Relaxed structures: MgSe

In MgSe, one Mg atom in 16 was replaced by Hf or Re. All runs used one cell of 32 atoms, in which the atoms and the lattice relaxed.

Hf substituting for Mg in MgSe (Fm-3m), 1 in 16, spin-polarized, relaxed in r2SCAN (VASP):
{"group": "Im-3m", "cell": {"a": 10.95}, "sites": [["Hf", "2a", 0, 0, 0], ["Mg", "6b", 0, 0, 0.5], ["Mg", "24h", 0, 0.2508, 0.2508], ["Se", "8c", 0.25, 0.25, 0.25], ["Se", "12d", 0, 0.25, 0.5], ["Se", "12e", 0, 0, 0.2498]]}

Hf substituting for Mg in MgSe (Fm-3m), 1 in 16, spin-polarized, relaxed in PBEsol (VASP) (doubtful):
{"group": "Im-3m", "cell": {"a": 10.918}, "sites": [["Hf", "2a", 0, 0, 0], ["Mg", "6b", 0, 0, 0.5], ["Mg", "24h", 0, 0.251, 0.251], ["Se", "8c", 0.25, 0.25, 0.25], ["Se", "12d", 0, 0.25, 0.5], ["Se", "12e", 0, 0, 0.2476]]}

Re substituting for Mg in MgSe (Fm-3m), 1 in 16, spin-polarized, relaxed in r2SCAN (VASP):
{"group": "Im-3m", "cell": {"a": 10.884}, "sites": [["Mg", "6b", 0, 0, 0.5], ["Mg", "24h", 0, 0.2487, 0.2487], ["Re", "2a", 0, 0, 0], ["Se", "8c", 0.25, 0.25, 0.25], ["Se", "12d", 0, 0.25, 0.5], ["Se", "12e", 0, 0, 0.2406]]}

Re substituting for Mg in MgSe (Fm-3m), 1 in 16, spin-polarized, relaxed in PBEsol (VASP):
{"group": "Im-3m", "cell": {"a": 10.85}, "sites": [["Mg", "6b", 0, 0, 0.5], ["Mg", "24h", 0, 0.2487, 0.2487], ["Re", "2a", 0, 0, 0], ["Se", "8c", 0.25, 0.25, 0.25], ["Se", "12d", 0, 0.25, 0.5], ["Se", "12e", 0, 0, 0.2381]]}
